Relaxed structures: In3AlP4

In In3AlP4, every P atom was replaced by As or Sb. Each began in the structure of In3AlP4, and the atoms and the lattice relaxed within its symmetry.

In3AlP4 (P-4m2), relaxed in PBEsol (VASP):
{"group": "P-4m2", "cell": {"a": 4.084, "c": 11.531}, "sites": [["Al", "1d", 0, 0, 0.5], ["In", "1a", 0, 0, 0], ["In", "2f", 0.5, 0.5, 0.2595], ["P", "2g", 0, 0.5, 0.3906], ["P", "2g", 0, 0.5, 0.8702]]}

In3AlP4 (P-4m2), relaxed in PBE (GPAW):
{"group": "P-4m2", "cell": {"a": 4.126, "c": 11.672}, "sites": [["Al", "1d", 0, 0, 0.5], ["In", "1a", 0, 0, 0], ["In", "2f", 0.5, 0.5, 0.2598], ["P", "2g", 0, 0.5, 0.391], ["P", "2g", 0, 0.5, 0.8701]]}

In3AlAs4 (P-4m2), relaxed in PBEsol (VASP):
{"group": "P-4m2", "cell": {"a": 4.234, "c": 11.946}, "sites": [["Al", "1d", 0, 0, 0.5], ["As", "2g", 0, 0.5, 0.3899], ["As", "2g", 0, 0.5, 0.8704], ["In", "1a", 0, 0, 0], ["In", "2f", 0.5, 0.5, 0.2591]]}

In3AlAs4 (P-4m2), relaxed in PBE (GPAW):
{"group": "P-4m2", "cell": {"a": 4.287, "c": 12.134}, "sites": [["Al", "1d", 0, 0, 0.5], ["As", "2g", 0, 0.5, 0.3901], ["As", "2g", 0, 0.5, 0.8704], ["In", "1a", 0, 0, 0], ["In", "2f", 0.5, 0.5, 0.2592]]}

In3AlSb4 (P-4m2), relaxed in PBEsol (VASP):
{"group": "P-4m2", "cell": {"a": 4.551, "c": 12.826}, "sites": [["Al", "1d", 0, 0, 0.5], ["In", "1a", 0, 0, 0], ["In", "2f", 0.5, 0.5, 0.257], ["Sb", "2g", 0, 0.5, 0.3866], ["Sb", "2g", 0, 0.5, 0.8714]]}

In3AlSb4 (P-4m2), relaxed in PBE (GPAW):
{"group": "P-4m2", "cell": {"a": 4.609, "c": 13.027}, "sites": [["Al", "1d", 0, 0, 0.5], ["In", "1a", 0, 0, 0], ["In", "2f", 0.5, 0.5, 0.2575], ["Sb", "2g", 0, 0.5, 0.3872], ["Sb", "2g", 0, 0.5, 0.8712]]}

In3AlAs4 (P-4m2), held on the lattice of In3AlP4, relaxed in PBEsol (VASP):
{"group": "P-4m2", "cell": {"a": 4.084, "c": 11.531}, "sites": [["Al", "1d", 0, 0, 0.5], ["As", "2g", 0, 0.5, 0.3909], ["As", "2g", 0, 0.5, 0.8702], ["In", "1a", 0, 0, 0], ["In", "2f", 0.5, 0.5, 0.2597]]}

In3AlAs4 (P-4m2), held on the lattice of In3AlP4, relaxed in PBE (GPAW):
{"group": "P-4m2", "cell": {"a": 4.126, "c": 11.673}, "sites": [["Al", "1d", 0, 0, 0.5], ["As", "2g", 0, 0.5, 0.3911], ["As", "2g", 0, 0.5, 0.8701], ["In", "1a", 0, 0, 0], ["In", "2f", 0.5, 0.5, 0.2598]]}
